Computed properties of Y4Co2Ni6SiGe7 (I-42m)

Y4Co2Ni6SiGe7 was modelled from Y2CoNi3Ge4 (P-4m2) by replacing 12.5% of the Ge by Si in an ordered pattern.

Method
We optimised the atoms and lattice with plane-wave r2SCAN in VASP, keeping the symmetry. We then ran optPBE-vdW (VASP) on the result. For comparison we relaxed it with PBEsol (VASP) and the machine-learned potential PET-OMat-S.

Computing times, on virtual CPUs of a shared Intel Xeon server
Method | k-points | One run
r2SCAN (VASP) | 6×6×6 | not given
PBEsol (VASP) | 6×6×6 | not given
optPBE-vdW (VASP) | 6×6×6 | not given
PET-OMat-S | n/a | under 1 s on 1 CPU
PBEsol+DMFT (w2dynamics) | 6×6×6 | 16 min on 16 CPUs
One run is the wall time to compute the 20-atom cell from scratch, at fixed geometry with those k-points, plus any analysis of its bands, orbitals and charges, which differs between methods. DMFT's k-points and times are for primitive cells, which can have fewer atoms, and one run covers its bands and all the iterations of its loop.

r2SCAN tends to overstate a metal's moments. optPBE-vdW is a nonlocal van der Waals functional whose exchange was fitted to molecular dimers. The density of states is a broadened average over interpolated bands, and can be 20% or more from the value at the Fermi level itself. The spins were started parallel, and another order may lie lower.

Structure
Tetragonal, I-42m (No. 121), with a = 5.697 Å, c = 19.214 Å
Co 4d (0, 1/2, 1/4)
Ni 4e (0, 0, 0.2504), 8i (0.255, 0.255, 0.4378)
Si 2a (0, 0, 0)
Ge 2b (0, 0, 1/2), 4c (0, 1/2, 0), 8i (0.250, 0.250, 0.3150)
Y 8i (0.250, 0.250, 0.1253)

Stability
At 0 K, PET-OMat-S finds no imaginary vibration in a supercell of 80 atoms.

Properties
Property | Method and value
Formation energy (eV/atom) | r2SCAN gives −0.718, PBEsol gives −0.754, PET-OMat-S gives −0.684
Spin moment per atom (μB) | r2SCAN gives 0.12, PBEsol gives 0.07, optPBE-vdW gives 0.09
Volume per atom (Å³) | r2SCAN gives 15.59, PBEsol gives 15.26, PET-OMat-S gives 15.82
Bulk modulus (GPa) | PET-OMat-S gives 122
Density of states within 0.4 eV of E_F (states/eV per atom) | r2SCAN gives 0.44, PBEsol gives 0.55, optPBE-vdW gives 0.55

It has no band gap in r2SCAN. Dynamical mean-field theory (PBEsol+DMFT in w2dynamics; U = 7.3 eV and J = 0.88 eV on Co d; U = 8.5 eV and J = 0.93 eV on Ni d) describes the paramagnet at 600 K. Such results depend on U and J. The paramagnet is a Fermi liquid. It has a mass enhancement of 1.4 and no large unscreened d moment.